Relaxed structures: LiAgMoO4

In LiAgMoO4, every Ag atom was replaced by Na, K or Au. Each began in the structure of LiAgMoO4, and the atoms and the lattice relaxed within its symmetry.

LiAgMoO4 (I-4), relaxed in r2SCAN (our DFT code):
{"group": "I-4", "cell": {"a": 5.078, "c": 8.511}, "sites": [["Ag", "2b", 0, 0, 0.5], ["Li", "2a", 0, 0, 0], ["Mo", "2d", 0, 0.5, 0.75], ["O", "8g", 0.1659, 0.2694, 0.8712]]}

LiAgMoO4 (I-4), relaxed in BEEF-vdW (VASP):
{"group": "I-4", "cell": {"a": 5.21, "c": 8.662}, "sites": [["Ag", "2b", 0, 0, 0.5], ["Li", "2a", 0, 0, 0], ["Mo", "2d", 0, 0.5, 0.75], ["O", "8g", 0.1577, 0.2704, 0.8703]]}

LiAgMoO4 (I-4), relaxed in LDA (SIESTA):
{"group": "I-4", "cell": {"a": 4.825, "c": 8.73}, "sites": [["Ag", "2b", 0, 0, 0.5], ["Li", "2a", 0, 0, 0], ["Mo", "2d", 0, 0.5, 0.75], ["O", "8g", 0.1799, 0.2593, 0.8682]]}

LiNaMoO4 (I-4), relaxed in BEEF-vdW (VASP):
{"group": "I-4", "cell": {"a": 5.231, "c": 8.501}, "sites": [["Li", "2a", 0, 0, 0], ["Mo", "2d", 0, 0.5, 0.75], ["Na", "2b", 0, 0, 0.5], ["O", "8g", 0.1646, 0.2771, 0.8721]]}

LiNaMoO4 (I-4), relaxed in LDA (SIESTA):
{"group": "I-4", "cell": {"a": 5.143, "c": 8.071}, "sites": [["Li", "2a", 0, 0, 0], ["Mo", "2d", 0, 0.5, 0.75], ["Na", "2b", 0, 0, 0.5], ["O", "8g", 0.1708, 0.2752, 0.8758]]}

LiKMoO4 (I-4), unstable to distortion according to a learned potential, relaxed in BEEF-vdW (VASP):
{"group": "I-4", "cell": {"a": 5.728, "c": 8.433}, "sites": [["K", "2b", 0, 0, 0.5], ["Li", "2a", 0, 0, 0], ["Mo", "2d", 0, 0.5, 0.75], ["O", "8g", 0.1107, 0.2697, 0.8706]]}

LiKMoO4 (I-4), unstable to distortion according to a learned potential, relaxed in LDA (SIESTA):
{"group": "I-4", "cell": {"a": 5.576, "c": 7.957}, "sites": [["K", "2b", 0, 0, 0.5], ["Li", "2a", 0, 0, 0], ["Mo", "2d", 0, 0.5, 0.75], ["O", "8g", 0.1264, 0.2702, 0.8756]]}

LiAuMoO4 (I-4), unstable to distortion according to a learned potential, relaxed in PBEsol (our DFT code):
{"group": "I-4", "cell": {"a": 5.002, "c": 8.524}, "sites": [["Au", "2b", 0, 0, 0.5], ["Li", "2a", 0, 0, 0], ["Mo", "2d", 0, 0.5, 0.75], ["O", "8g", 0.172, 0.2673, 0.872]]}

LiAuMoO4 (I-4), unstable to distortion according to a learned potential, relaxed in BEEF-vdW (VASP):
{"group": "I-4", "cell": {"a": 5.173, "c": 8.69}, "sites": [["Au", "2b", 0, 0, 0.5], ["Li", "2a", 0, 0, 0], ["Mo", "2d", 0, 0.5, 0.75], ["O", "8g", 0.158, 0.2676, 0.8704]]}

LiAuMoO4 (I-4), unstable to distortion according to a learned potential, relaxed in LDA (SIESTA) (doubtful: it relaxed to a cell whose proportions differ from the given one's by over 8%):
{"group": "I-4", "cell": {"a": 4.758, "c": 8.842}, "sites": [["Au", "2b", 0, 0, 0.5], ["Li", "2a", 0, 0, 0], ["Mo", "2d", 0, 0.5, 0.75], ["O", "8g", 0.1813, 0.2531, 0.8667]]}

LiKMoO4 (I-4), held on the lattice of LiAgMoO4, relaxed in r2SCAN (our DFT code):
{"group": "I-4", "cell": {"a": 5.078, "c": 8.512}, "sites": [["K", "2b", 0, 0, 0.5], ["Li", "2a", 0, 0, 0], ["Mo", "2d", 0, 0.5, 0.75], ["O", "8g", 0.1391, 0.2493, 0.8655]]}

LiKMoO4 (I-4), held on the lattice of LiAgMoO4, relaxed in PBEsol (our DFT code):
{"group": "I-4", "cell": {"a": 5.035, "c": 8.514}, "sites": [["K", "2b", 0, 0, 0.5], ["Li", "2a", 0, 0, 0], ["Mo", "2d", 0, 0.5, 0.75], ["O", "8g", 0.1428, 0.2482, 0.8653]]}

LiKMoO4 (I-4), held on the lattice of LiAgMoO4, relaxed in BEEF-vdW (VASP):
{"group": "I-4", "cell": {"a": 5.21, "c": 8.661}, "sites": [["K", "2b", 0, 0, 0.5], ["Li", "2a", 0, 0, 0], ["Mo", "2d", 0, 0.5, 0.75], ["O", "8g", 0.1333, 0.2533, 0.8657]]}

LiKMoO4 (I-4), held on the lattice of LiAgMoO4, relaxed in LDA (SIESTA):
{"group": "I-4", "cell": {"a": 4.825, "c": 8.729}, "sites": [["K", "2b", 0, 0, 0.5], ["Li", "2a", 0, 0, 0], ["Mo", "2d", 0, 0.5, 0.75], ["O", "8g", 0.1524, 0.2377, 0.8618]]}
